Relaxed structures: MgNiO2

In MgNiO2, every Ni atom was replaced by Cr, Fe or Co. Each began in the structure of MgNiO2, and the atoms and the lattice relaxed within its symmetry.

MgNiO2 (P4/mmm), spin-polarized, relaxed in SOGGA (VASP) (doubtful):
{"group": "P4/mmm", "cell": {"a": 2.928, "c": 4.113}, "sites": [["Mg", "1c", 0.5, 0.5, 0], ["Ni", "1b", 0, 0, 0.5], ["O", "1a", 0, 0, 0], ["O", "1d", 0.5, 0.5, 0.5]]}

MgNiO2 (P4/mmm), spin-polarized, relaxed in BLYP (VASP):
{"group": "P4/mmm", "cell": {"a": 3.024, "c": 4.245}, "sites": [["Mg", "1c", 0.5, 0.5, 0], ["Ni", "1b", 0, 0, 0.5], ["O", "1a", 0, 0, 0], ["O", "1d", 0.5, 0.5, 0.5]]}

MgNiO2 (P4/mmm), spin-polarized, relaxed in LDA (SIESTA) (doubtful):
{"group": "P4/mmm", "cell": {"a": 2.904, "c": 4.088}, "sites": [["Mg", "1c", 0.5, 0.5, 0], ["Ni", "1b", 0, 0, 0.5], ["O", "1a", 0, 0, 0], ["O", "1d", 0.5, 0.5, 0.5]]}

MgCrO2 (P4/mmm), spin-polarized, not the ground state, relaxed in r2SCAN (our DFT code):
{"group": "P4/mmm", "cell": {"a": 3.05, "c": 4.265}, "sites": [["Cr", "1b", 0, 0, 0.5], ["Mg", "1c", 0.5, 0.5, 0], ["O", "1a", 0, 0, 0], ["O", "1d", 0.5, 0.5, 0.5]]}

MgCrO2 (P4/mmm), spin-polarized, not the ground state, relaxed in PBEsol (our DFT code):
{"group": "P4/mmm", "cell": {"a": 3.005, "c": 4.257}, "sites": [["Cr", "1b", 0, 0, 0.5], ["Mg", "1c", 0.5, 0.5, 0], ["O", "1a", 0, 0, 0], ["O", "1d", 0.5, 0.5, 0.5]]}

MgCrO2 (P4/mmm), spin-polarized, not the ground state, relaxed in SOGGA (VASP):
{"group": "P4/mmm", "cell": {"a": 2.999, "c": 4.249}, "sites": [["Cr", "1b", 0, 0, 0.5], ["Mg", "1c", 0.5, 0.5, 0], ["O", "1a", 0, 0, 0], ["O", "1d", 0.5, 0.5, 0.5]]}

MgCrO2 (P4/mmm), spin-polarized, not the ground state, relaxed in BLYP (VASP):
{"group": "P4/mmm", "cell": {"a": 3.084, "c": 4.342}, "sites": [["Cr", "1b", 0, 0, 0.5], ["Mg", "1c", 0.5, 0.5, 0], ["O", "1a", 0, 0, 0], ["O", "1d", 0.5, 0.5, 0.5]]}

MgCrO2 (P4/mmm), spin-polarized, not the ground state, relaxed in HSE06 (our DFT code) (doubtful: it relaxed to a cell whose proportions differ from the given one's by over 8%):
{"group": "P4/mmm", "cell": {"a": 3.151, "c": 4.076}, "sites": [["Cr", "1b", 0, 0, 0.5], ["Mg", "1c", 0.5, 0.5, 0], ["O", "1a", 0, 0, 0], ["O", "1d", 0.5, 0.5, 0.5]]}

MgFeO2 (P4/mmm), spin-polarized, relaxed in SOGGA (VASP):
{"group": "P4/mmm", "cell": {"a": 2.98, "c": 4.26}, "sites": [["Fe", "1b", 0, 0, 0.5], ["Mg", "1c", 0.5, 0.5, 0], ["O", "1a", 0, 0, 0], ["O", "1d", 0.5, 0.5, 0.5]]}

MgFeO2 (P4/mmm), spin-polarized, relaxed in BLYP (VASP):
{"group": "P4/mmm", "cell": {"a": 3.045, "c": 4.375}, "sites": [["Fe", "1b", 0, 0, 0.5], ["Mg", "1c", 0.5, 0.5, 0], ["O", "1a", 0, 0, 0], ["O", "1d", 0.5, 0.5, 0.5]]}

MgCoO2 (P4/mmm), spin-polarized, not the ground state, relaxed in SOGGA (VASP):
{"group": "P4/mmm", "cell": {"a": 2.938, "c": 4.155}, "sites": [["Co", "1b", 0, 0, 0.5], ["Mg", "1c", 0.5, 0.5, 0], ["O", "1a", 0, 0, 0], ["O", "1d", 0.5, 0.5, 0.5]]}

MgCoO2 (P4/mmm), spin-polarized, not the ground state, relaxed in BLYP (VASP):
{"group": "P4/mmm", "cell": {"a": 3.005, "c": 4.28}, "sites": [["Co", "1b", 0, 0, 0.5], ["Mg", "1c", 0.5, 0.5, 0], ["O", "1a", 0, 0, 0], ["O", "1d", 0.5, 0.5, 0.5]]}

MgCoO2 (P4/mmm), spin-polarized, not the ground state, relaxed in LDA (SIESTA) (doubtful):
{"group": "P4/mmm", "cell": {"a": 2.911, "c": 4.115}, "sites": [["Co", "1b", 0, 0, 0.5], ["Mg", "1c", 0.5, 0.5, 0], ["O", "1a", 0, 0, 0], ["O", "1d", 0.5, 0.5, 0.5]]}
